Computed properties of PbSi9 (Imm2)

PbSi9 was modelled from SnSi9 (Imm2; itself made from Si by substitution) by replacing Sn by Pb.

We optimised the atoms and lattice with plane-wave PBEsol in VASP, keeping the symmetry. For comparison we relaxed it with the machine-learned potential PET-OMAD-S.

Computing times, on virtual CPUs of a shared Intel Xeon server
Method | k-points | One run
PBEsol (VASP) | 9×9×9 | 5.7 min on 1 CPU
HSE06 (VASP) | 8×8×8 | 50 min on 16 CPUs
PET-OMAD-S | n/a | under 1 s on 1 CPU
One run is the wall time to compute the 10-atom cell from scratch, at fixed geometry with those k-points, plus any analysis of its bands, orbitals and charges, which differs between methods. HSE06 (VASP) takes its exact exchange from every second k-point along each axis.

For the thermal conductivity, force constants were fitted to randomly displaced supercells, with k-meshes of their own, for the phonons' Boltzmann equation with three-phonon, four-phonon and isotope scattering. The crystal is perfect, ordered and at its 0 K volume, and conduction and scattering by electrons are left out. With PBEsol, half of about 90 measured crystals came within a fifth and nine in ten within a factor of 1.7, not counting the softest and most anharmonic, for which no value is given. Where a gap was too narrow for Born charges, long-range dipole forces are left out, which in tests changed a value by up to about 10%. A random alloy can conduct several times less than an ordered one, and tens of times less if its masses differ widely. A learned potential lacks long-range dipole forces, and is typically 10 to 25% from DFT.

data_PbSi9
_symmetry_space_group_name_H-M 'Imm2'
_symmetry_Int_Tables_number 44
_cell_length_a 3.917
_cell_length_b 19.677
_cell_length_c 5.583
_cell_angle_alpha 90
_cell_angle_beta 90
_cell_angle_gamma 90
loop_
_atom_site_label
_atom_site_fract_x
_atom_site_fract_y
_atom_site_fract_z
Si1 0 0.205 0.2512
Si2 0 0.3003 0.5101
Si3 0 0.3951 0.2497
Si4 0 0.1117 0.5132
Si5 0 0.5 0.4485
Pb1 0 0 0.2534

At 0 K, PBEsol finds no imaginary vibration at the zone centre. In PBEsol it is unstable against its elements.

Method | Formation energy (eV/atom) | Volume per atom (Å³) | Mean lattice thermal conductivity at 300 K (W/(m K)) | Bulk modulus (GPa)
PBEsol | 0.121 | 21.52 | 24.6 | 82
PET-OMAD-S | 0.121 | 21.52 | 20.2 | 78

It has no band gap in PBEsol. The tight-binding model GFN1-xTB disagrees on the volume per atom, giving 23.53 Å³.